Computed properties of In6Ga6As2PSb9 (P1)

This crystal was derived from In2Ga2AsSb3 (Cm; itself made from GaSb by substitution) by replacing 33.3% of the As by P in an ordered pattern.

Our DFT code relaxed the cell in r2SCAN, with our DFT code's soft PAW datasets, plane waves to 500 eV, Gaussian smearing of 0.02 eV. A copy was also relaxed with PBEsol (our DFT code).

Computing times, on virtual CPUs of a shared Intel Xeon (Granite Rapids) server
Method | k-points | One run
r2SCAN (our DFT code) | 3×2×2 | 3.1 min on 6 CPUs
r2SCAN (VASP) | 3×2×2 | not given
PBEsol (our DFT code) | 3×2×2 | 4.6 min on 2 CPUs
r2SCAN+D3(BJ) (our DFT code) | 3×2×2 | 2.1 min on 2 CPUs
HSE06 (VASP) | 2×1×1 | not given
One run is the wall time to compute the 24-atom cell from scratch, at fixed geometry with those k-points, plus any analysis of its bands, orbitals and charges, which differs between methods.

The formation energy's elemental references include orthorhombic P.

Property | Method and value
Formation energy (eV/atom) | r2SCAN gives −0.255, PBEsol gives −0.114
Volume per atom (Å³) | r2SCAN gives 30.05, PBEsol gives 29.67

It has no band gap in r2SCAN.

At 0 K, the machine-learned potential PET-MAD-S 1.6+D3(BJ) finds no imaginary vibration in a supercell of 48 atoms.

The crystal is triclinic (P1). Its primitive cell in extended XYZ format, in Å:
24
Lattice="4.3892 -1.3031 -7.5162 -6.5855 -7.2852 0.0026 -6.5854 7.2862 -0.0003" pbc="T T T"
Ga -8.784 -0.118 -0.121
Ga -6.591 7.196 -0.064
Ga -4.381 -0.079 -0.057
Ga -2.194 -4.638 -5.681
Ga 0 2.638 -5.679
Ga -4.394 2.618 -5.68
P -8.781 -1.23 -2.249
As 0.009 -1.224 -2.264
As -4.401 -1.225 -2.254
In -2.202 -0.662 -3.684
In -6.635 -0.683 -3.647
In -10.922 -0.683 -3.645
In -8.78 -3.773 -1.861
In -6.587 3.454 -1.859
In -4.39 -3.836 -1.858
Sb -2.204 -2.039 -6.208
Sb -6.583 -2.045 -6.192
Sb 2.198 -2.059 -6.177
Sb -8.781 2.536 -0.399
Sb -6.595 -4.723 -0.394
Sb -4.381 2.567 -0.397
Sb -2.195 2.098 -4.292
Sb -6.594 2.07 -4.296
Sb -4.383 -5.213 -4.298